Relaxed structures: SnPt3S2Se6

The amount of Cl in SnPt3S2Se6 was varied, by putting it in place of one Se atom (site 6 of 6) in cells of 48 and 12 atoms. In each cell the atoms and the lattice relaxed.

Cl substituting for Se (site 6 of 6) in SnPt3S2Se6 (P3m1), 4.17% Cl, relaxed in r2SCAN+D3(BJ):
{"group": "P3m1", "cell": {"a": 7.407, "c": 21.924}, "sites": [["Cl", "1a", 0, 0, 0.1881], ["Pt", "1b", "1/3", "2/3", 0.0163], ["Pt", "1b", "1/3", "2/3", 0.2471], ["Pt", "1b", "1/3", "2/3", 0.487], ["Pt", "3d", 0.3332, 0.1666, 0.4883], ["Pt", "3d", 0.3336, 0.1668, 0.0169], ["Pt", "3d", 0.3408, 0.1704, 0.2488], ["S", "1a", 0, 0, 0.6803], ["S", "1c", "2/3", "1/3", 0.0699], ["S", "3d", 0.0001, 0.5001, 0.6805], ["S", "3d", 0.1673, 0.3346, 0.0699], ["Se", "1a", 0, 0, 0.4288], ["Se", "1a", 0, 0, 0.958], ["Se", "1c", "2/3", "1/3", 0.3063], ["Se", "1c", "2/3", "1/3", 0.5484], ["Se", "1c", "2/3", "1/3", 0.8204], ["Se", "3d", 0.1666, 0.3332, 0.8205], ["Se", "3d", 0.1675, 0.335, 0.3077], ["Se", "3d", 0.1677, 0.3354, 0.5478], ["Se", "3d", 0.5003, 0.0006, 0.9576], ["Se", "3d", 0.5005, 0.0009, 0.1875], ["Se", "3d", 0.5013, 0.0025, 0.4284], ["Sn", "1b", "1/3", "2/3", 0.747], ["Sn", "3d", 0.3334, 0.1667, 0.7469]]}

Cl substituting for Se (site 6 of 6) in SnPt3S2Se6 (P3m1), 4.17% Cl, relaxed in PBE+D3(BJ) (doubtful: it relaxed to a cell whose proportions differ from the given one's by over 8%):
{"group": "P3m1", "cell": {"a": 7.481, "c": 20.409}, "sites": [["Cl", "1a", 0, 0, 0.1854], ["Pt", "1b", "1/3", "2/3", 0.0173], ["Pt", "1b", "1/3", "2/3", 0.2481], ["Pt", "1b", "1/3", "2/3", 0.4865], ["Pt", "3d", 0.3331, 0.1665, 0.4876], ["Pt", "3d", 0.3336, 0.1668, 0.0183], ["Pt", "3d", 0.3384, 0.1692, 0.2492], ["S", "1a", 0, 0, 0.6735], ["S", "1c", "2/3", "1/3", 0.0744], ["S", "3d", 0.0004, 0.5002, 0.6738], ["S", "3d", 0.1679, 0.3359, 0.074], ["Se", "1a", 0, 0, 0.4242], ["Se", "1a", 0, 0, 0.9556], ["Se", "1c", "2/3", "1/3", 0.3096], ["Se", "1c", "2/3", "1/3", 0.5516], ["Se", "1c", "2/3", "1/3", 0.8255], ["Se", "3d", 0.1665, 0.3331, 0.8256], ["Se", "3d", 0.1672, 0.3345, 0.3122], ["Se", "3d", 0.1673, 0.3347, 0.5509], ["Se", "3d", 0.5001, 0.0002, 0.1843], ["Se", "3d", 0.5005, 0.001, 0.955], ["Se", "3d", 0.501, 0.0021, 0.424], ["Sn", "1b", "1/3", "2/3", 0.7459], ["Sn", "3d", 0.3335, 0.1668, 0.7457]]}

Cl substituting for Se (site 6 of 6) in SnPt3S2Se6 (P3m1), 16.7% Cl, relaxed in r2SCAN+D3(BJ):
12
Lattice="-3.7009 0 0 1.8505 3.2051 0 0 0 -21.9412" pbc="T T T"
Se 0 2.137 -20.974
Se -1.85 1.068 -17.937
Sn 0 0 -16.327
S 0 2.137 -14.866
Se -1.85 1.068 -11.977
Pt 0 0 -10.661
Se 0 2.137 -9.351
Se -1.85 1.068 -6.896
Pt 0 0 -5.681
Cl 0 2.137 -4.192
S -1.85 1.068 -1.492
Pt 0 0 -0.322

Cl substituting for Se (site 6 of 6) in SnPt3S2Se6 (P3m1), 16.7% Cl, relaxed in PBE+D3(BJ):
12
Lattice="-3.7311 0 0 1.8656 3.2313 0 0 0 -20.7544" pbc="T T T"
Se 0 2.154 -19.744
Se -1.866 1.077 -17.038
Sn 0 0 -15.411
S 0 2.154 -13.934
Se -1.866 1.077 -11.45
Pt 0 0 -10.15
Se 0 2.154 -8.838
Se -1.866 1.077 -6.598
Pt 0 0 -5.368
Cl 0 2.154 -3.929
S -1.866 1.077 -1.421
Pt 0 0 -0.269
